Relaxed structures: Ga4Al3N7

The amount of Mn in Ga4Al3N7 was varied, by putting it in place of one Al atom (site 2 of 3) in cells of 42 and 28 atoms. In each cell the atoms and the lattice relaxed.

Ga4Al3N7 (Cm), relaxed in r2SCAN+rVV10:
{"group": "Cm", "cell": {"a": 13.65, "b": 3.139, "c": 7.681, "beta": 111.91}, "sites": [["Al", "2a", 0.143, 0, 0.4287], ["Al", "2a", 0.2866, 0, 0.8574], ["Al", "2a", 0.4992, 0.5, 0.9995], ["Ga", "2a", 0.073, 0.5, 0.7148], ["Ga", "2a", 0.2127, 0.5, 0.1426], ["Ga", "2a", 0.3562, 0.5, 0.5737], ["Ga", "2a", 0.4294, 0, 0.2834], ["N", "2a", 0.0041, 0, 0.2485], ["N", "2a", 0.0669, 0.5, 0.9639], ["N", "2a", 0.1472, 0, 0.6773], ["N", "2a", 0.211, 0.5, 0.3949], ["N", "2a", 0.2849, 0, 0.1015], ["N", "2a", 0.3572, 0.5, 0.829], ["N", "2a", 0.4286, 0, 0.5349]]}

Ga4Al3N7 (Cm), relaxed in HISS:
{"group": "Cm", "cell": {"a": 13.59, "b": 3.124, "c": 7.646, "beta": 111.91}, "sites": [["Al", "2a", 0.1431, 0, 0.4287], ["Al", "2a", 0.2865, 0, 0.8576], ["Al", "2a", 0.4992, 0.5, 0.9997], ["Ga", "2a", 0.0729, 0.5, 0.7146], ["Ga", "2a", 0.2127, 0.5, 0.1424], ["Ga", "2a", 0.3563, 0.5, 0.5736], ["Ga", "2a", 0.4294, 0, 0.2834], ["N", "2a", 0.0038, 0, 0.2487], ["N", "2a", 0.0672, 0.5, 0.9637], ["N", "2a", 0.1469, 0, 0.6775], ["N", "2a", 0.2114, 0.5, 0.3947], ["N", "2a", 0.285, 0, 0.1021], ["N", "2a", 0.3572, 0.5, 0.8284], ["N", "2a", 0.4286, 0, 0.5349]]}

Mn substituting for Al (site 2 of 3) in Ga4Al3N7 (Cm), 11.1% Mn, spin-polarized, relaxed in HSE06:
42
Lattice="2.8314 0 -7.1577 -6.7995 -4.7434 -0.0302 -6.7995 4.7434 -0.0302" pbc="T T T"
Al -3.964 -1.581 -7.165
N -5.001 -3.156 -6.928
N -5.001 -0.006 -6.928
N -4.962 3.162 -6.943
Mn -8.277 -1.581 -6.198
Al -1.457 -0.03 -6.157
Al -8.257 1.611 -6.187
N -9.318 0.087 -5.999
N -2.519 1.494 -5.969
N -2.513 -1.581 -5.947
Ga -5.757 3.162 -5.163
Ga -5.772 -3.164 -5.131
Ga -5.772 0.002 -5.131
N -0.078 -0.008 -4.859
N -6.878 1.589 -4.889
N -6.846 -1.581 -4.798
Ga -10.006 0.007 -4.159
Ga -3.218 -1.581 -4.125
Ga -3.206 1.574 -4.129
N -4.299 3.162 -3.884
N -4.306 -3.164 -3.847
N -4.306 0.002 -3.847
Al -7.527 -1.581 -3.066
Al -0.734 0.002 -3.083
Al -7.534 1.579 -3.113
N -8.554 0 -2.86
N -1.746 -1.581 -2.845
N -1.754 1.581 -2.829
Ga -5.07 3.162 -2.1
Ga -5.038 -3.157 -2.048
Ga -5.038 -0.006 -2.048
N -6.149 -1.581 -1.778
N 0.642 0.007 -1.792
N -6.157 1.574 -1.822
Ga -9.301 0.011 -1.058
Ga -2.473 -1.581 -1.04
Ga -2.501 1.57 -1.028
N -10.429 -1.581 -0.845
N -10.381 1.593 -0.777
N -3.582 -0.012 -0.747
Al -6.789 -4.729 -0.039
Al -6.789 1.567 -0.039

Mn substituting for Al (site 2 of 3) in Ga4Al3N7 (Cm), 11.1% Mn, spin-polarized, relaxed in PBEsol:
42
Lattice="2.8318 0 -7.1647 -6.7977 -4.7464 -0.0291 -6.7977 4.7464 -0.0291" pbc="T T T"
Al -3.96 -1.582 -7.172
N -4.996 -3.161 -6.934
N -4.996 -0.003 -6.934
N -4.964 3.164 -6.948
Mn -8.276 -1.582 -6.194
Al -1.453 -0.027 -6.161
Al -8.25 1.609 -6.191
N -2.51 -1.582 -5.951
N -9.302 0.073 -5.997
N -2.504 1.509 -5.968
Ga -5.753 3.164 -5.166
Ga -5.775 -3.167 -5.143
Ga -5.775 0.003 -5.143
N -0.075 -0.009 -4.861
N -6.872 1.591 -4.891
N -6.864 -1.582 -4.818
Ga -10 0.004 -4.161
Ga -3.217 -1.582 -4.131
Ga -3.203 1.578 -4.132
N -4.308 -3.165 -3.856
N -4.308 0.001 -3.856
N -4.297 3.164 -3.885
Al -7.531 -1.582 -3.07
Al -0.733 0.002 -3.084
Al -7.531 1.58 -3.113
N -8.554 0.001 -2.857
N -1.748 -1.582 -2.847
N -1.756 1.582 -2.828
Ga -5.035 -3.159 -2.054
Ga -5.035 -0.005 -2.054
Ga -5.063 3.164 -2.097
N -6.145 -1.582 -1.784
N 0.647 0.007 -1.792
N -6.151 1.576 -1.821
Ga -9.302 0.009 -1.053
Ga -2.474 -1.582 -1.042
Ga -2.504 1.573 -1.024
N -10.429 -1.582 -0.831
N -3.582 -0.012 -0.75
N -10.38 1.595 -0.779
Al -13.579 0.008 -0.064
Al -6.781 1.574 -0.035

Mn substituting for Al (site 2 of 3) in Ga4Al3N7 (Cm), 11.1% Mn, spin-polarized, relaxed in r2SCAN:
42
Lattice="2.8343 0 -7.1616 -6.8023 -4.7445 -0.0286 -6.8023 4.7445 -0.0286" pbc="T T T"
Al -3.963 -1.582 -7.167
N -5 -3.158 -6.931
N -5 -0.005 -6.931
N -4.964 3.163 -6.946
Mn -8.278 -1.582 -6.196
Al -1.456 -0.029 -6.158
Al -8.258 1.611 -6.186
N -9.321 0.087 -5.996
N -2.519 1.494 -5.967
N -2.512 -1.582 -5.95
Ga -5.758 3.163 -5.165
Ga -5.774 -3.166 -5.136
Ga -5.774 0.003 -5.136
N -0.077 -0.008 -4.86
N -6.88 1.59 -4.889
N -6.851 -1.582 -4.8
Ga -10.008 0.006 -4.158
Ga -3.218 -1.582 -4.127
Ga -3.206 1.576 -4.129
N -4.3 3.163 -3.885
N -4.309 -3.165 -3.849
N -4.309 0.002 -3.849
Al -7.531 -1.582 -3.065
Al -0.733 0.002 -3.084
Al -7.535 1.579 -3.112
N -8.555 0.001 -2.859
N -1.745 -1.582 -2.846
N -1.753 1.581 -2.83
Ga -5.069 3.163 -2.099
Ga -5.039 -3.157 -2.049
Ga -5.039 -0.006 -2.049
N -6.151 -1.582 -1.777
N 0.644 0.007 -1.791
N -6.159 1.575 -1.82
Ga -9.305 0.011 -1.056
Ga -2.476 -1.582 -1.041
Ga -2.503 1.57 -1.028
N -10.429 -1.582 -0.846
N -10.387 1.593 -0.774
N -3.585 -0.012 -0.746
Al -6.791 -4.733 -0.036
Al -6.791 1.57 -0.036

Mn substituting for Al (site 2 of 3) in Ga4Al3N7 (Cm), 11.1% Mn, spin-polarized, relaxed in r2SCAN+rVV10:
42
Lattice="2.8284 0 -7.1496 -6.7891 -4.7367 -0.029 -6.7891 4.7367 -0.029" pbc="T T T"
Al -3.956 -1.579 -7.155
N -4.991 -3.153 -6.92
N -4.991 -0.005 -6.92
N -4.955 3.158 -6.935
Mn -8.262 -1.579 -6.185
Al -8.242 1.608 -6.177
Al -1.453 -0.029 -6.148
N -9.303 0.086 -5.986
N -2.514 1.492 -5.958
N -2.507 -1.579 -5.94
Ga -5.747 3.158 -5.157
Ga -5.764 -3.161 -5.128
Ga -5.764 0.003 -5.128
N -0.077 -0.008 -4.852
N -6.866 1.587 -4.881
N -6.839 -1.579 -4.793
Ga -9.989 0.006 -4.152
Ga -3.213 -1.579 -4.12
Ga -3.2 1.573 -4.123
N -4.292 3.158 -3.879
N -4.301 -3.16 -3.843
N -4.301 0.002 -3.843
Al -7.517 -1.579 -3.06
Al -0.732 0.002 -3.079
Al -7.521 1.577 -3.108
N -8.539 0.001 -2.854
N -1.743 -1.579 -2.841
N -1.75 1.578 -2.825
Ga -5.059 3.158 -2.097
Ga -5.029 -3.152 -2.047
Ga -5.029 -0.005 -2.047
N -6.139 -1.579 -1.775
N 0.643 0.007 -1.788
N -6.147 1.572 -1.817
Ga -9.288 0.011 -1.055
Ga -2.471 -1.579 -1.04
Ga -2.499 1.568 -1.026
N -10.41 -1.579 -0.845
N -10.367 1.591 -0.774
N -3.577 -0.012 -0.745
Al -6.777 -4.725 -0.036
Al -6.777 1.567 -0.036

Mn substituting for Al (site 2 of 3) in Ga4Al3N7 (Cm), 11.1% Mn, spin-polarized, relaxed in HISS:
42
Lattice="2.8164 0 -7.1137 -6.765 -4.7157 -0.0306 -6.765 4.7157 -0.0306" pbc="T T T"
Al -3.945 -1.572 -7.122
N -4.982 -3.137 -6.887
N -4.982 -0.007 -6.887
N -4.944 3.144 -6.901
Mn -8.236 -1.572 -6.165
Al -1.45 -0.029 -6.119
Al -8.215 1.601 -6.15
N -9.276 0.088 -5.961
N -2.502 -1.572 -5.907
N -2.511 1.484 -5.93
Ga -5.739 -3.145 -5.099
Ga -5.739 0.001 -5.099
Ga -5.727 3.144 -5.131
N -6.837 1.579 -4.861
N -6.8 -1.572 -4.768
N -0.073 -0.007 -4.83
Ga -3.203 -1.572 -4.098
Ga -9.957 0.008 -4.133
Ga -3.192 1.564 -4.103
N -4.277 3.144 -3.86
N -4.283 -3.146 -3.823
N -4.283 0.003 -3.823
Al -0.73 0.003 -3.065
Al -7.495 1.569 -3.095
Al -7.487 -1.572 -3.049
N -1.741 -1.572 -2.826
N -8.514 -0.001 -2.842
N -1.75 1.573 -2.812
Ga -5.045 3.144 -2.089
Ga -5.011 -3.138 -2.037
Ga -5.011 -0.006 -2.037
N -6.112 -1.572 -1.768
N 0.643 0.007 -1.782
N -6.122 1.565 -1.812
Ga -9.254 0.012 -1.053
Ga -2.463 -1.572 -1.034
Ga -2.489 1.56 -1.023
N -10.376 -1.572 -0.841
N -10.328 1.583 -0.777
N -3.563 -0.011 -0.746
Al -6.757 -4.7 -0.039
Al -6.758 1.556 -0.039

Mn substituting for Al (site 2 of 3) in Ga4Al3N7 (Cm), 16.7% Mn, spin-polarized, relaxed in HSE06:
28
Lattice="-0.0001 -6.3439 -0.0003 -6.782 -1.5861 -0.0447 2.8092 3.1717 -7.1713" pbc="T T T"
Al -3.968 -4.749 -7.207
N 1.775 -1.58 -6.924
N 1.799 1.58 -6.914
Al -1.457 -3.174 -6.179
Mn -1.476 0.001 -6.188
N -2.527 -4.689 -5.984
N -2.524 -1.655 -5.99
Ga 1.015 -1.585 -5.125
Ga 1.027 1.585 -5.113
N -0.086 -3.175 -4.869
N -0.052 0.002 -4.784
Ga -3.205 -4.752 -4.144
Ga -3.205 -1.593 -4.147
N -4.305 -3.174 -3.887
N -4.287 0.001 -3.875
Al -0.737 -3.176 -3.089
Al -0.737 0.003 -3.055
N -1.755 -4.753 -2.844
N -1.75 -1.591 -2.844
Ga -5.026 -6.347 -2.073
Ga -5.064 -3.169 -2.105
N 0.638 -3.179 -1.792
N 0.638 0.006 -1.766
Ga -2.496 -4.763 -1.044
Ga -2.484 -1.582 -1.038
N -3.576 -6.347 -0.763
N -3.618 -3.17 -0.823
Al -6.773 -4.767 -0.05

Mn substituting for Al (site 2 of 3) in Ga4Al3N7 (Cm), 16.7% Mn, spin-polarized, relaxed in PBEsol:
28
Lattice="-0.0014 -6.3217 -0.0009 -6.8145 -1.582 -0.0307 2.838 3.1605 -7.1714" pbc="T T T"
Al -3.972 -4.74 -7.198
N 1.802 -1.578 -6.924
N 1.818 1.576 -6.914
Al -1.446 -3.163 -6.17
Mn -1.476 0.001 -6.17
N -2.527 -4.693 -5.966
N -2.528 -1.634 -5.971
Ga 1.033 -1.58 -5.132
Ga 1.042 1.58 -5.12
N -0.074 -3.162 -4.865
N -0.049 0.003 -4.805
Ga -3.216 -4.74 -4.13
Ga -3.216 -1.585 -4.132
N -4.322 -3.163 -3.875
N -4.307 0 -3.863
Al -0.732 -3.164 -3.086
Al -0.734 0.002 -3.06
N -1.759 -4.738 -2.84
N -1.755 -1.585 -2.839
Ga -5.047 -6.326 -2.062
Ga -5.075 -3.16 -2.083
N 0.647 -3.166 -1.79
N 0.648 0.005 -1.77
Ga -2.505 -4.745 -1.037
Ga -2.496 -1.58 -1.032
N -3.595 -6.325 -0.757
N -3.624 -3.16 -0.802
Al -6.807 -4.747 -0.037

Mn substituting for Al (site 2 of 3) in Ga4Al3N7 (Cm), 16.7% Mn, spin-polarized, relaxed in r2SCAN:
28
Lattice="-0.0005 -6.3429 -0.0001 -6.7869 -1.5864 -0.0416 2.8145 3.1716 -7.1752" pbc="T T T"
Al -3.967 -4.751 -7.208
N 1.781 -1.58 -6.928
N 1.803 1.581 -6.918
Al -1.455 -3.173 -6.179
Mn -1.471 0.002 -6.187
N -2.527 -4.689 -5.982
N -2.525 -1.656 -5.988
Ga 1.017 -1.585 -5.131
Ga 1.028 1.586 -5.119
N -0.085 -3.174 -4.869
N -0.052 0.003 -4.786
Ga -3.206 -4.753 -4.144
Ga -3.206 -1.591 -4.147
N -4.308 -3.173 -3.889
N -4.29 0 -3.875
Al -0.735 -3.175 -3.089
Al -0.737 0.003 -3.055
N -1.754 -4.753 -2.844
N -1.749 -1.59 -2.844
Ga -5.029 -6.347 -2.071
Ga -5.065 -3.169 -2.103
N 0.639 -3.178 -1.792
N 0.639 0.006 -1.766
Ga -2.499 -4.762 -1.043
Ga -2.487 -1.582 -1.037
N -3.58 -6.346 -0.76
N -3.617 -3.169 -0.826
Al -6.777 -4.765 -0.046

Mn substituting for Al (site 2 of 3) in Ga4Al3N7 (Cm), 16.7% Mn, spin-polarized, relaxed in r2SCAN+rVV10:
28
Lattice="0 -6.3325 -0.0006 -6.7721 -1.5832 -0.0423 2.8075 3.1657 -7.1635" pbc="T T T"
Al -3.959 -4.743 -7.196
N 1.777 -1.578 -6.917
N 1.798 1.577 -6.906
Al -1.451 -3.169 -6.169
Mn -1.468 0.001 -6.176
N -2.521 -4.681 -5.972
N -2.518 -1.652 -5.979
Ga 1.014 -1.583 -5.124
Ga 1.025 1.582 -5.111
N -0.084 -3.169 -4.862
N -0.053 0.002 -4.779
Ga -3.199 -4.745 -4.138
Ga -3.199 -1.588 -4.141
N -4.299 -3.167 -3.884
N -4.282 0 -3.869
Al -0.734 -3.17 -3.085
Al -0.737 0.003 -3.049
N -1.751 -4.745 -2.84
N -1.746 -1.588 -2.839
Ga -5.017 -6.336 -2.069
Ga -5.054 -3.163 -2.102
N 0.638 -3.173 -1.79
N 0.638 0.006 -1.763
Ga -2.494 -4.753 -1.042
Ga -2.483 -1.58 -1.036
N -3.571 -6.336 -0.76
N -3.61 -3.165 -0.826
Al -6.761 -4.756 -0.047

Mn substituting for Al (site 2 of 3) in Ga4Al3N7 (Cm), 16.7% Mn, spin-polarized, relaxed in HISS:
28
Lattice="-0.0006 -6.3049 -0.0001 -6.7519 -1.5769 -0.0435 2.7978 3.1527 -7.1272" pbc="T T T"
Al -3.953 -4.719 -7.162
N 1.76 -1.571 -6.881
N 1.786 1.571 -6.872
Mn -1.468 0.002 -6.15
Al -1.45 -3.154 -6.141
N -2.519 -4.66 -5.943
N -2.518 -1.647 -5.949
Ga 1.015 -1.575 -5.091
Ga 1.027 1.576 -5.08
N -0.08 -3.155 -4.84
N -0.038 0.003 -4.753
Ga -3.193 -4.722 -4.116
Ga -3.194 -1.584 -4.12
N -4.285 -3.155 -3.859
N -4.266 0.001 -3.85
Al -0.733 -3.156 -3.071
Al -0.732 0.004 -3.037
N -1.751 -4.724 -2.826
N -1.746 -1.581 -2.826
Ga -5.003 -6.309 -2.06
Ga -5.041 -3.15 -2.09
N 0.639 -3.159 -1.782
N 0.64 0.007 -1.756
Ga -2.486 -4.734 -1.038
Ga -2.473 -1.571 -1.033
N -3.56 -6.308 -0.762
N -3.6 -3.15 -0.817
Al -6.746 -4.74 -0.049
